Hexagonal RbNa3O2 from first principles

RbNa3O2 was derived from CsAg3O2 (P-3m1; itself made from CsCu3O2 by substitution) by replacing Cs by Rb, then replacing Ag by Na.

Method
VASP relaxed the cell in PBE, with PBE PAW potentials (O, Na_pv, Rb_sv), a 520 eV cutoff, Gaussian smearing of 0.02 eV. That geometry also served for r2SCAN+D3(BJ) (VASP).

Computing times, on virtual CPUs of a shared server
Method | k-points | One run
PBE (VASP) | 5×5×5 | 26 s on 1 CPU
r2SCAN+D3(BJ) (VASP) | 5×5×5 | 93 s on 1 CPU
One run is the wall time to compute the 6-atom cell from scratch, at fixed geometry with those k-points, plus any analysis of its bands, orbitals and charges, which differs between methods.

An atom moved by 0.9 Å as the cell relaxed, so its bonds may not be those that it was built with. The cell's proportions changed by 64% as it relaxed. A machine-learned potential finds that this structure, once disturbed, distorts and gains at least 172 meV per atom.

Properties
Band gap (eV): PBE gives 0.00, r2SCAN+D3(BJ) gives 0.28
Formation energy (eV/atom): PBE gives −0.907
Volume per atom (Å³): PBE gives 17.58
Highest TO phonon at Γ (cm⁻¹): PBE gives 278

It has no band gap in PBE. The machine-learned potential MACE-MPA-0+D3(BJ) has no result, as it relaxes the parent to another structure.

Structure
The crystal is hexagonal (P6/mmm). Its primitive cell in POSCAR format:
RbNa3O2
1.0
6.0076 0 0
-3.0038 5.2027 0
0 0 3.375
O Na Rb
2 3 1
Direct
0.6667 0.3333 0.5
0.3333 0.6667 0.5
0.5 0.5 0
0 0.5 0
0.5 0 0
0 0 0.5

Na has 4 O at 2.42 Å.